Computed properties of Ta2HfN3 (P-6m2)

This crystal was modelled from Ta2NbN3 (P63/mmc; itself made from TaN by substitution) by rearranging the Nb and Ta atoms into a pattern of space group P-6m2, then replacing Nb by Hf.

How was it computed?
We optimised the atoms and lattice with plane-wave PBEsol in Quantum ESPRESSO, keeping the symmetry. For comparison we relaxed it with the machine-learned potential PET-OMat-S, LAK (VASP) and PBE (VASP).

Computing times, on virtual CPUs of a shared server
Method | k-points | One run
PBEsol (Quantum ESPRESSO) | 12×12×2 | 5.9 min on 8 CPUs
PBE (VASP) | 12×12×2 | not given
LAK (VASP) | 12×12×2 | not given
PET-OMat-S | n/a | under 1 s on 1 CPU
One run is the wall time to compute the 12-atom cell from scratch, at fixed geometry with those k-points, plus any analysis of its bands, orbitals and charges, which differs between methods.

The density of states is a broadened average over interpolated bands, and can be 20% or more from the value at the Fermi level itself.

Where are the atoms?
data_Ta2HfN3
_symmetry_space_group_name_H-M 'P-6m2'
_symmetry_Int_Tables_number 187
_cell_length_a 2.949
_cell_length_b 2.949
_cell_length_c 17.47
_cell_angle_alpha 90
_cell_angle_beta 90
_cell_angle_gamma 120
loop_
_atom_site_label
_atom_site_fract_x
_atom_site_fract_y
_atom_site_fract_z
N1 0.6667 0.3333 0.1701
N2 0.3333 0.6667 0
N3 0.6667 0.3333 0.5
N4 0.3333 0.6667 0.3344
Hf1 0 0 0.0835
Ta1 0 0 0.4169
Ta2 0 0 0.2504

What is known of its stability?
At 0 K, PET-OMat-S finds no imaginary vibration in a supercell of 48 atoms.

What does the calculation predict?
Property | PBEsol | PET-OMat-S | LAK | PBE
Formation energy (eV/atom) | −1.247 | −1.080 | −1.050 | −1.042
Volume per atom (Å³) | 10.96 | 11.30 | 11.42 | 11.29
Bulk modulus (GPa) | n/a | 289 | n/a | n/a
Density of states within 0.4 eV of E_F (states/eV per atom) | 0.35 | n/a | 0.34 | 0.37

It has no band gap in PBEsol, and the states at the Fermi level are mainly Ta d and Hf d.